Triclinic Zn2CdSSe2 from first principles

This crystal was built from Cd3SSe2 (R3; itself made from CdSe by substitution) by replacing 66.7% of the Cd by Zn in an ordered pattern.

VASP relaxed the cell in r2SCAN, with PBE PAW potentials (S, Zn, Se, Cd), a 450 eV cutoff, Gaussian smearing of 0.02 eV. That geometry also served for the hybrid PBE0 (VASP). A copy was also relaxed with PBEsol (VASP).

Computing times, on virtual CPUs of a shared server
Method | k-points | One run
r2SCAN (VASP) | 5×5×5 | not given
r2SCAN (GPAW) | 5×5×5 | 15 min on 8 CPUs
PBEsol (VASP) | 5×5×5 | not given
LAK (VASP) | 5×5×5 | not given
PBE0 (VASP) | 3×3×3 | not given
One run is the wall time to compute the 12-atom cell from scratch, at fixed geometry with those k-points, plus any analysis of its bands, orbitals and charges, which differs between methods.

The formation energy's elemental references include the S8 molecule.

The crystal is triclinic (P1). Its primitive cell in fractional coordinates:
a, b, c = 7.767, 7.788, 7.742 Å; α, β, γ = 53.74°, 53.81°, 53.44°
S 0.9862 0.963 0.9442
S 0.621 0.6052 0.6473
Se 0.7925 0.1481 0.4455
Se 0.2687 0.3121 0.2837
Se 0.1404 0.4378 0.7818
Se 0.4434 0.7885 0.1442
Cd 0.8426 0.8307 0.8383
Cd 0.6667 0.9894 0.3336
Zn 0.9892 0.3292 0.6684
Zn 0.1653 0.1703 0.1594
Zn 0.3356 0.6729 0.9932
Zn 0.5002 0.5044 0.5121

At 0 K, the machine-learned potential MACE-MPA-0 finds no imaginary vibration at the zone centre. Its r2SCAN energy of mixing from Cd3SSe2 and Zn3SSe2 in the R3 structure is +9 meV/atom.

Property | r2SCAN | PBE0 | PBEsol
Band gap (eV) | 1.69 | 2.89 | 1.10
Formation energy (eV/atom) | −0.832 | n/a | −0.653
Volume per atom (Å³) | 23.50 | n/a | 23.08
Harmonic-mean electron mass (m_e) | 0.139 | n/a | 0.103
Harmonic-mean hole mass (m_e) | 0.35 | n/a | 0.27

In r2SCAN the gap is direct; the valence edge is mainly Se p; the conduction edge is mainly Zn s and Se s.